Computed properties of BaAu2In (R-3m)

BaAu2In was built from BaPt2In (R-3m) by replacing Pt by Au.

Method
r2SCAN: meta-GGA DFT (our DFT code), gave the structure
HSE06: hybrid DFT (our DFT code), relaxed for itself

Computing times, on virtual CPUs of a shared AMD EPYC server
Method | k-points | One run
r2SCAN (our DFT code) | 9×9×9 | 48 s on 1 CPU
r2SCAN+rVV10 (our DFT code) | 9×9×9 | 28 s on 1 CPU
MS1 (VASP) | 9×9×9 | not given
HSE06 (our DFT code) | 7×7×7 | 34 s on 4 CPUs
HSEsol+SOC (our DFT code) | 7×7×7 | 2.1 min on 12 CPUs
One run is the wall time to compute the 4-atom cell from scratch, at fixed geometry with those k-points, plus any analysis of its bands, orbitals and charges, which differs between methods.

The plasma energy is the unscreened one, from the bands' slopes on the Fermi surface, which was sampled on a fine grid of its own, and not on the k-mesh. It is not the plasmon's energy, which is shifted by transitions between bands. Among metals that have been measured, Drude fits to optical data mostly come within 10% of such values for simple and noble metals. They are up to about 40% lower for transition metals and their compounds, and lower still for strongly correlated ones. The mean over directions is a root mean square, and can be far from the value in any one direction: here the values in the basal plane and along c differ by a factor of up to 2.5. Spin-orbit coupling can matter with Au: in tests on metals with 5d elements, it lowered the plasma energy by 5% typically and 17% at most. The resistivity is only the part that phonons cause in a perfect, ordered crystal, by the Boltzmann equation with harmonic phonons and no thermal expansion. In tests, half of 74 compounds measured 1.1 to 2 times r2SCAN's value, or 1.2 to 2.1 times PBEsol's, in part from their defects. A quarter measured more, carbides often several times as much, and a few about a third less than was computed. Spin-orbit coupling is left out, and can matter with Au: in tests with Ta, W, Re, Ir and Pt, leaving it out put the resistivity 4 to 36% low. The mean over directions is the inverse of the mean conductivity, and is near a polycrystal's value. HSE06 tends to make a metal's bands too wide and its moments too large, so a GGA is often nearer to measurement.

Structure
{"space_group": "R-3m (No. 166, hexagonal axes)", "abc_angstrom": [4.791, 4.791, 16.785], "angles": [90, 90, 120], "sites": [["In", "3b", 0, 0, 0.5], ["Ba", "3a", 0, 0, 0], ["Au", "6c", 0, 0, 0.2044]]}

Properties
Method | Formation energy (eV/atom) | Volume per atom (Å³) | Resistivity from phonons at 300 K (mean over directions), in μΩ cm | Drude plasma energy (mean over directions), in eV
r2SCAN | −0.642 | 27.81 | 27.1 | 5.36
HSE06 | −0.575 | 28.24 | n/a | n/a

It has no band gap in r2SCAN. It has none in HSE06 or HSEsol+SOC either.

Stability
At 0 K, r2SCAN finds no imaginary vibration in a supercell of 108 atoms.